Crystal record: SrSn2O3 (P21/m)

SrSn2O3 was modelled from PbSn2O3 (P21/m; itself made from SnO by substitution) by replacing Pb by Sr.

Structure relaxed by PBEsol in the program VASP. Also run on that structure: the hybrid HSE06@PBE (GPAW).

Computing times, on virtual CPUs of a shared server
Method | k-points | One run
PBEsol (VASP) | 5×8×4 | not given
MS2 (GPAW) | 5×8×4 | 20 min on 8 CPUs
HSE06@PBE (GPAW) | 3×5×2 | 9.3 min on 8 CPUs
One run is the wall time to compute the 12-atom cell from scratch, at fixed geometry with those k-points, plus any analysis of its bands, orbitals and charges, which differs between methods.

The cell's proportions changed by 30% as it relaxed. A machine-learned potential finds that this structure, once disturbed, distorts and gains at least 22 meV per atom. The HSE06@PBE k-mesh misses a band edge, which was reached by a step of 0.23 eV along the PBEsol bands. In PBEsol, the conduction edge lies off the points of symmetry and was only roughly located, which at times puts the electron mass 10% or more off. In PBEsol, the valence edge lies off the points of symmetry and was only roughly located, which at times puts the hole mass 10% or more off.

Monoclinic, P21/m (No. 11), with a = 5.702 Å, b = 4.334 Å, c = 8.550 Å, β = 104.2°
O 2e (0.506, 3/4, 0.108), 2e (0.335, 1/4, 0.252), 2e (0.161, 3/4, 0.424)
Sn 2e (0.141, 3/4, 0.177), 2e (0.634, 1/4, 0.151)
Sr 2e (0.263, 1/4, 0.532)

Sr has 4 O at 2.37 to 2.54 Å; Sn has 4 O at 2.08 to 2.44 Å.

Property | PBEsol | HSE06@PBE
Band gap (eV) | 1.16 | 1.90
Formation energy (eV/atom) | −1.793 | n/a
Volume per atom (Å³) | 17.07 | n/a
Harmonic-mean electron mass (m_e) | 0.615 | n/a
Harmonic-mean hole mass (m_e) | 0.82 | n/a

In PBEsol the gap is indirect; the valence edge is mainly O p and Sn s. Local-orbital PBE in the program SIESTA disagrees on the volume per atom, giving 18.43 Å³. The machine-learned potential SevenNet-l3i5 has no result, as its cell changes shape by over a third as it relaxes.